Ag3CoCu6Al2 (Cm)

This crystal was derived from Ru3CoCu6Al2 (Cm; itself made from Cu3Al by substitution) by replacing Ru by Ag.

The geometry is from r2SCAN (500 eV cutoff) under symmetry constraints. Values from the hybrid HSE06 and PBEsol follow a separate relaxation.

Computing times, on virtual CPUs of a shared AMD EPYC server
Method | k-points | One run
r2SCAN | 8×8×5 | 2.4 min on 6 CPUs
PBEsol | 8×8×5 | 3.6 min on 2 CPUs
r2SCAN+rVV10 | 8×8×5 | 2.9 min on 4 CPUs
HSE03 | 8×8×5 | 5.2 min on 16 CPUs
HSE06 | 8×8×5 | 3.4 min on 16 CPUs
One run is the wall time to compute the 12-atom cell from scratch, at fixed geometry with those k-points, plus any analysis of its bands, orbitals and charges, which differs between methods.

The cell's proportions changed by 28% as it relaxed. r2SCAN tends to overstate a metal's moments. HSE06 tends to make a metal's bands too wide and its moments too large, so a GGA is often nearer to measurement. The density of states is a broadened average over interpolated bands, and can be 20% or more from the value at the Fermi level itself. Bulk Ag3CoCu6Al2 was computed with parallel spins. At its relaxed geometry under PBEsol, the lower of two antiparallel starts ends within 15 meV per magnetic atom, so the true order is left open. That test may not hold for r2SCAN, which finds much larger moments.

Property | r2SCAN | HSE06 | PBEsol
Formation energy (eV/atom) | 0.024 | −0.048 | 0.022
Spin moment per atom (μB) | 0.16 | 0.17 | 0.13
Volume per atom (Å³) | 13.45 | 13.93 | 13.11
Density of states within 0.4 eV of E_F (states/eV per atom) | 0.31 | 0.25 | 0.51

It has no band gap in r2SCAN. It has none in HSE03 or HSE06 either. The machine-learned potential SevenNet-0 has no result, as it relaxes the crystal to another structure.

In r2SCAN it is unstable against its elements.

The crystal is monoclinic (Cm). Its primitive cell in POSCAR format:
Ag3CoCu6Al2
1.0
-1.8803 3.7763 -5.6681
1.8803 3.7763 -5.6681
0 -7.5933 0.0323
Al Co Cu Ag
2 1 6 3
Direct
0.9953 0.9953 0.9886
0.3418 0.3418 0.3521
0.6628 0.6628 0.6593
0.9987 0.9987 0.5051
0.5021 0.5021 0.2531
0.4956 0.4956 0.7461
0.3367 0.3367 0.8262
0.837 0.837 0.5876
0.6634 0.6634 0.1667
0.8383 0.8383 0.0874
0.1622 0.1622 0.913
0.1661 0.1661 0.4148